Hf2Nb3C5 (R-3m)

This crystal was built from Hf2Ta3C5 (R-3m; itself made from TaC by substitution) by replacing Ta by Nb.

The geometry is from r2SCAN (VASP, 520 eV cutoff) under symmetry constraints. Values from PBEsol (VASP) and the machine-learned potential MACE-MPA-0 follow a separate relaxation.

Computing times, on virtual CPUs of a shared Intel Xeon server
Method | k-points | One run
r2SCAN (VASP) | 12×12×12 | 3 min on 8 CPUs
PBEsol (VASP) | 12×12×12 | 3.9 min on 4 CPUs
r2SCAN+rVV10 (VASP) | 12×12×12 | 8.1 min on 4 CPUs
MACE-MPA-0 | n/a | under 1 s on 1 CPU
One run is the wall time to compute the 10-atom cell from scratch, at fixed geometry with those k-points, plus any analysis of its bands, orbitals and charges, which differs between methods.

The formation energy's elemental references include diamond-cubic C. The density of states is a broadened average over interpolated bands, and can be 20% or more from the value at the Fermi level itself.

The crystal is trigonal, R-3m (No. 166, hexagonal axes), with a = 3.206 Å, c = 39.365 Å. Its sites are C 6c (0, 0, 0.1014), 6c (0, 0, 0.3004), 3b (0, 0, 1/2); Hf 6c (0, 0, 0.4002); Nb 6c (0, 0, 0.1986), 3a (0, 0, 0).

Formation energy (eV/atom): r2SCAN gives −0.915, PBEsol gives −0.819, MACE-MPA-0 gives −0.764
Volume per atom (Å³): r2SCAN gives 11.68, PBEsol gives 11.44, MACE-MPA-0 gives 11.80
Bulk modulus (GPa): MACE-MPA-0 gives 308
Density of states at E_F (states/eV per atom): r2SCAN gives 0.28, PBEsol gives 0.30

It has no band gap in r2SCAN, and the states at the Fermi level are mainly Nb d and C p.

At 0 K, MACE-MPA-0 finds no imaginary vibration in a supercell of 40 atoms.